Relaxed structures: ZrTiPt2Si2

In ZrTiPt2Si2, one Si atom in 8 (next to 4 Pt, 3 Ti and 2 Zr) was replaced by Ga, Ge or Sn. All runs used one cell of 24 atoms, in which the atoms and the lattice relaxed.

Ga substituting for Si (next to 4 Pt, 3 Ti and 2 Zr) in ZrTiPt2Si2 (Pmn21), 1 in 8, relaxed in r2SCAN (VASP):
24
Lattice="-3.867 6.5109 -0.0079 -3.867 -6.5109 0.0079 3.867 -0.0091 7.488" pbc="T T T"
Pt -1.933 -2.553 0.42
Pt -5.8 -2.592 0.492
Si -1.933 -0.051 0.923
Si -5.8 -0.021 0.943
Ti -3.884 -4.711 1.312
Ti -3.85 1.8 1.304
Zr -3.878 -1.479 2.413
Zr 0.011 -1.479 2.413
Ga -1.933 -3.383 2.811
Si -1.933 3.114 2.824
Pt -1.933 0.652 3.246
Pt -1.933 -5.9 3.295
Pt -3.831 2.579 4.259
Pt -0.036 2.579 4.259
Si -3.859 0.04 4.67
Si -0.008 0.04 4.67
Ti -1.934 -1.81 5.076
Ti -1.933 4.689 5.053
Zr -1.933 1.473 6.179
Zr 1.934 1.474 6.166
Si -0.006 -3.132 6.579
Si 0.006 3.378 6.571
Pt -0.013 -0.665 6.993
Pt 0.013 5.846 6.985

Ga substituting for Si (next to 4 Pt, 3 Ti and 2 Zr) in ZrTiPt2Si2 (Pmn21), 1 in 8, relaxed in PBEsol (VASP):
24
Lattice="-3.8464 6.4583 -0.0083 -3.8464 -6.4583 0.0083 3.8464 -0.0096 7.4596" pbc="T T T"
Pt -1.923 -2.532 0.413
Pt -5.77 -2.568 0.482
Si -5.77 -0.015 0.943
Si -1.923 -0.045 0.925
Ti -3.862 -4.667 1.309
Ti -3.831 1.791 1.301
Zr -3.86 -1.461 2.402
Zr 0.014 -1.461 2.402
Ga -1.923 -3.345 2.794
Si -1.923 3.092 2.808
Pt -1.923 0.644 3.245
Pt -1.923 -5.849 3.291
Pt -3.813 2.554 4.233
Pt -0.033 2.554 4.233
Si -3.839 0.033 4.657
Si -0.008 0.033 4.657
Ti -1.923 4.648 5.034
Ti -1.923 -1.802 5.06
Zr 1.923 1.454 6.141
Zr -1.923 1.455 6.151
Si -0.006 -3.113 6.547
Si 0.006 3.345 6.538
Pt -0.012 -0.66 6.978
Pt 0.012 5.799 6.97

Ge substituting for Si (next to 4 Pt, 3 Ti and 2 Zr) in ZrTiPt2Si2 (Pmn21), 1 in 8, relaxed in r2SCAN (VASP):
24
Lattice="-3.8687 6.5122 -0.0093 -3.8687 -6.5122 0.0093 3.8687 -0.0108 7.4794" pbc="T T T"
Pt -1.934 -2.553 0.41
Pt -5.803 -2.583 0.487
Si -5.803 -0.018 0.936
Si -1.934 -0.04 0.929
Ti -3.876 -4.709 1.316
Ti -3.861 1.803 1.307
Zr -3.887 -1.478 2.411
Zr 0.018 -1.478 2.411
Ge -1.934 -3.353 2.805
Si -1.934 3.123 2.815
Pt -1.934 0.66 3.247
Pt -1.934 -5.881 3.286
Pt -3.837 2.568 4.257
Pt -0.032 2.568 4.257
Si -3.862 0.021 4.668
Si -0.007 0.021 4.668
Ti -1.934 4.695 5.037
Ti -1.934 -1.811 5.068
Zr -1.934 1.47 6.163
Zr 1.934 1.466 6.164
Si -0.01 -3.145 6.574
Si 0.01 3.367 6.564
Pt -0.013 -0.676 6.99
Pt 0.013 5.836 6.981

Ge substituting for Si (next to 4 Pt, 3 Ti and 2 Zr) in ZrTiPt2Si2 (Pmn21), 1 in 8, relaxed in PBEsol (VASP):
24
Lattice="-3.8483 6.4591 -0.0097 -3.8483 -6.4591 0.0097 3.8483 -0.0112 7.4517" pbc="T T T"
Pt -1.924 -2.531 0.405
Pt -5.772 -2.559 0.478
Si -5.772 -0.012 0.936
Si -1.924 -0.032 0.929
Ti -3.855 -4.664 1.314
Ti -3.842 1.795 1.305
Zr -3.866 -1.461 2.4
Zr 0.018 -1.461 2.4
Ge -1.924 -3.32 2.791
Si -1.924 3.102 2.798
Pt -1.924 0.653 3.246
Pt -1.924 -5.832 3.283
Pt -3.818 2.543 4.23
Pt -0.03 2.543 4.23
Si -3.842 0.013 4.656
Si -0.007 0.013 4.656
Ti -1.924 4.651 5.022
Ti -1.924 -1.804 5.052
Zr 1.924 1.447 6.137
Zr -1.924 1.451 6.136
Si -0.01 -3.125 6.542
Si 0.01 3.334 6.532
Pt -0.012 -0.67 6.975
Pt 0.012 5.789 6.966

Sn substituting for Si (next to 4 Pt, 3 Ti and 2 Zr) in ZrTiPt2Si2 (Pmn21), 1 in 8, relaxed in r2SCAN (VASP):
24
Lattice="-3.907 6.553 -0.0196 -3.907 -6.553 0.0196 3.907 -0.0228 7.5206" pbc="T T T"
Pt -1.954 -2.521 0.323
Pt -5.861 -2.592 0.485
Si -1.954 -0.072 0.927
Si -5.861 0.013 0.943
Ti -3.989 -4.768 1.305
Ti -3.825 1.785 1.285
Zr -3.975 -1.456 2.407
Zr 0.068 -1.456 2.407
Sn -1.954 -3.4 2.809
Si -1.954 3.142 2.821
Pt -1.954 0.656 3.253
Pt -1.954 -5.999 3.353
Pt -3.809 2.561 4.324
Pt -0.098 2.561 4.324
Si -3.883 0.015 4.698
Si -0.024 0.015 4.698
Ti -1.954 4.715 5.055
Ti -1.954 -1.79 5.156
Zr -1.954 1.469 6.211
Zr 1.954 1.462 6.194
Si -0.02 -3.179 6.629
Si 0.02 3.374 6.609
Pt -0.028 -0.68 7.024
Pt 0.028 5.873 7.005

Sn substituting for Si (next to 4 Pt, 3 Ti and 2 Zr) in ZrTiPt2Si2 (Pmn21), 1 in 8, relaxed in PBEsol (VASP):
24
Lattice="-3.8843 6.4971 -0.0207 -3.8843 -6.4971 0.0207 3.8843 -0.024 7.4929" pbc="T T T"
Pt -1.942 -2.502 0.321
Pt -5.826 -2.566 0.474
Si -1.942 -0.064 0.929
Si -5.826 0.022 0.944
Ti -3.963 -4.716 1.304
Ti -3.805 1.781 1.283
Zr -3.954 -1.44 2.396
Zr 0.07 -1.44 2.396
Sn -1.942 -3.36 2.795
Si -1.942 3.116 2.802
Pt -1.942 0.643 3.253
Pt -1.942 -5.942 3.35
Pt -3.79 2.533 4.295
Pt -0.094 2.533 4.295
Si -3.861 0.006 4.686
Si -0.023 0.006 4.686
Ti -1.942 4.669 5.037
Ti -1.942 -1.787 5.14
Zr -1.942 1.45 6.183
Zr 1.942 1.44 6.169
Si -0.02 -3.157 6.596
Si 0.02 3.34 6.575
Pt -0.027 -0.674 7.012
Pt 0.027 5.823 6.991
